TaNbSe8 (P422)

TaNbSe8 was derived from TaNbTe8 (P422; itself made from TaTe4 by substitution) by replacing Te by Se.

Method
PBEsol: plane-wave DFT (our DFT code), gave the structure
PET-MAD-S 1.6: machine-learned potential, relaxed for itself
LAK: meta-GGA DFT (VASP), relaxed for itself
revPBE: plane-wave DFT (GPAW), relaxed for itself

Computing times, on virtual CPUs of a shared Intel Xeon (Granite Rapids) server
Method | k-points | One run
PBEsol (our DFT code) | 5×5×5 | 84 s on 1 CPU
revPBE (GPAW) | 5×5×5 | not given
LAK (VASP) | 5×5×5 | not given
HSE06 (VASP) | 3×3×3 | not given
PET-MAD-S 1.6 | n/a | under 1 s on 1 CPU
One run is the wall time to compute the 10-atom cell from scratch, at fixed geometry with those k-points, plus any analysis of its bands, orbitals and charges, which differs between methods.

The density of states is a broadened average over interpolated bands, and can be 20% or more from the value at the Fermi level itself.

Structure
The crystal is tetragonal (P422). Its primitive cell in extended XYZ format, in Å:
10
Lattice="5.8879 0 0 0 5.8879 0 0 0 6.3595" pbc="T T T"
Nb 0 0 3.18
Se 1.972 0.813 4.773
Se 3.915 5.074 4.773
Se 0.813 1.972 1.586
Se 3.915 0.813 1.586
Se 1.972 5.074 1.586
Se 5.074 3.915 1.586
Se 5.074 1.972 4.773
Se 0.813 3.915 4.773
Ta 0 0 0

Stability
At 0 K, PBEsol finds no imaginary vibration at the zone centre.

Properties
Formation energy (eV/atom): PBEsol gives −0.568, PET-MAD-S 1.6 gives −0.588, LAK gives −0.475, revPBE gives −0.451
Volume per atom (Å³): PBEsol gives 22.05, PET-MAD-S 1.6 gives 23.01, LAK gives 23.76, revPBE gives 23.84
Bulk modulus (GPa): PBEsol gives 55, PET-MAD-S 1.6 gives 44
Density of states at E_F (states/eV per atom): PBEsol gives 0.25, LAK gives 0.24, revPBE gives 0.25
Shear modulus (GPa): PBEsol gives 37, PET-MAD-S 1.6 gives 36
Highest phonon at Γ (cm⁻¹): PBEsol gives 264, PET-MAD-S 1.6 gives 233

It has no band gap in PBEsol, and the states at the Fermi level are mainly Se p and Nb d.